Relaxed structures: Hf3Ti2NbO10

One point defect at a time was put into Hf3Ti2NbO10: O vacancy (site 7 of 10); Hf vacancy (site 1 of 3). The perfect cell has 48 atoms. Its lattice was held, and the atoms relaxed.

Hf3Ti2NbO10 (Cm), spin-polarized, relaxed in r2SCAN:
{"group": "Cm", "cell": {"a": 10.111, "b": 3.88, "c": 10.722, "beta": 93.35}, "sites": [["Hf", "2a", 0.1996, 0.5, 0.758], ["Hf", "2a", 0.2974, 0, 0.248], ["Hf", "2a", 0.3688, 0, 0.5594], ["Nb", "2a", 0.1183, 0.5, 0.0408], ["O", "2a", 0.0423, 0.5, 0.8592], ["O", "2a", 0.0596, 0.5, 0.6112], ["O", "2a", 0.1806, 0, 0.069], ["O", "2a", 0.1936, 0, 0.4275], ["O", "2a", 0.2271, 0.5, 0.2452], ["O", "2a", 0.2666, 0, 0.7434], ["O", "2a", 0.3154, 0.5, 0.9312], ["O", "2a", 0.3183, 0.5, 0.5851], ["O", "2a", 0.4441, 0, 0.3873], ["O", "2a", 0.446, 0, 0.1367], ["Ti", "2a", 0.1401, 0.5, 0.4387], ["Ti", "2a", 0.3825, 0, 0.9596]]}

Hf3Ti2NbO10 (Cm), spin-polarized, relaxed in PBEsol (doubtful):
{"group": "Cm", "cell": {"a": 10.011, "b": 3.884, "c": 10.609, "beta": 93.06}, "sites": [["Hf", "2a", 0.199, 0.5, 0.7611], ["Hf", "2a", 0.2967, 0, 0.247], ["Hf", "2a", 0.3674, 0, 0.5601], ["Nb", "2a", 0.1209, 0.5, 0.0414], ["O", "2a", 0.0382, 0.5, 0.8591], ["O", "2a", 0.0606, 0.5, 0.6088], ["O", "2a", 0.1821, 0, 0.0655], ["O", "2a", 0.1919, 0, 0.4275], ["O", "2a", 0.2242, 0.5, 0.2456], ["O", "2a", 0.2661, 0, 0.7448], ["O", "2a", 0.3165, 0.5, 0.5845], ["O", "2a", 0.3183, 0.5, 0.9325], ["O", "2a", 0.4475, 0, 0.3867], ["O", "2a", 0.449, 0, 0.1368], ["Ti", "2a", 0.1416, 0.5, 0.4382], ["Ti", "2a", 0.38, 0, 0.9602]]}

A neutral Hf vacancy (site 1 of 3) in Hf3Ti2NbO10 (Cm), 48-atom cell, spin-polarized, relaxed in r2SCAN:
47
Lattice="5.0533 -5.8206 -0.1496 -5.0533 -5.8206 0.1496 0.3094 0 -10.7179" pbc="T T T"
Ti 1.524 -9.781 -10.208
O -2.985 -5.821 -10.221
Ti 1.503 -5.821 -10.225
Ti 1.524 -1.86 -10.208
O 2.235 -7.692 -10.108
O 2.235 -3.949 -10.108
O -0.139 -5.821 -9.311
O -0.22 -9.741 -9.225
O -0.22 -1.901 -9.225
Hf 3.225 -7.752 -8.161
Hf 3.225 -3.889 -8.161
O 2.471 -5.821 -8.02
O -2.756 -7.955 -7.944
O -2.756 -3.686 -7.944
O -0.403 -9.709 -6.531
O -0.403 -1.932 -6.531
O -0.434 -5.821 -6.367
Hf 1.553 -9.726 -6.2
Hf 1.553 -1.915 -6.2
O 2.133 -7.729 -6.149
O 2.133 -3.913 -6.149
Hf 1.466 -5.821 -5.985
O -3.112 -5.821 -5.773
Ti -1.283 -5.821 -4.76
Ti -1.196 -9.693 -4.585
O 3.213 -5.821 -4.606
Ti -1.196 -1.949 -4.585
O -1.859 -7.767 -4.528
O -1.859 -3.874 -4.528
O 0.628 -9.593 -4.188
O 0.628 -2.048 -4.188
O 0.637 -5.821 -4.091
O 2.861 -7.764 -2.794
O 2.861 -3.877 -2.794
O -2.323 -5.821 -2.666
Hf 2.125 -5.821 -2.706
Hf -2.951 -7.769 -2.601
Hf -2.951 -3.872 -2.601
O 0.637 -9.564 -1.44
O 0.607 -5.821 -1.406
O 0.637 -2.077 -1.44
O 3.491 -5.821 -0.969
O -1.705 -7.735 -0.749
O -1.705 -3.906 -0.749
Nb -1.131 -9.7 -0.417
Nb -1.184 -5.821 -0.371
Nb -1.131 -1.942 -0.417

A neutral Hf vacancy (site 1 of 3) in Hf3Ti2NbO10 (Cm), 48-atom cell, spin-polarized, relaxed in PBEsol:
47
Lattice="5.0035 -5.8262 -0.1354 -5.0035 -5.8262 0.1354 0.2795 0 -10.6057" pbc="T T T"
Ti 1.489 -5.826 -10.151
Ti 1.512 -9.788 -10.117
O -2.983 -5.826 -10.089
Ti 1.512 -1.865 -10.117
O 2.153 -7.72 -10.01
O 2.153 -3.933 -10.01
O -0.136 -5.826 -9.194
O -0.203 -9.73 -9.127
O -0.203 -1.922 -9.127
Hf 3.17 -7.76 -8.108
Hf 3.17 -3.892 -8.108
O -2.723 -7.942 -7.874
O 2.43 -5.826 -7.946
O -2.723 -3.71 -7.874
O -0.424 -9.749 -6.451
O -0.424 -1.903 -6.451
O -0.47 -5.826 -6.308
Hf 1.535 -9.741 -6.129
O 2.084 -7.738 -6.093
O 2.084 -3.914 -6.093
Hf 1.535 -1.912 -6.129
Hf 1.431 -5.826 -5.947
O -3.091 -5.826 -5.674
Ti -1.273 -5.826 -4.684
Ti -1.214 -9.718 -4.576
O 3.23 -5.826 -4.573
Ti -1.214 -1.934 -4.576
O -1.802 -7.787 -4.498
O -1.802 -3.865 -4.498
O 0.611 -9.582 -4.135
O 0.618 -5.826 -4.055
O 0.611 -2.07 -4.135
O 2.847 -7.763 -2.741
O -2.301 -5.826 -2.658
O 2.847 -3.889 -2.741
Hf -2.92 -7.783 -2.572
Hf 2.093 -5.826 -2.641
Hf -2.92 -3.869 -2.572
O 0.6 -9.599 -1.423
O 0.548 -5.826 -1.415
O 0.6 -2.053 -1.423
O 3.401 -5.826 -0.881
O -1.724 -7.749 -0.71
O -1.724 -3.904 -0.71
Nb -1.154 -9.706 -0.422
Nb -1.154 -1.947 -0.422
Nb -1.194 -5.826 -0.333
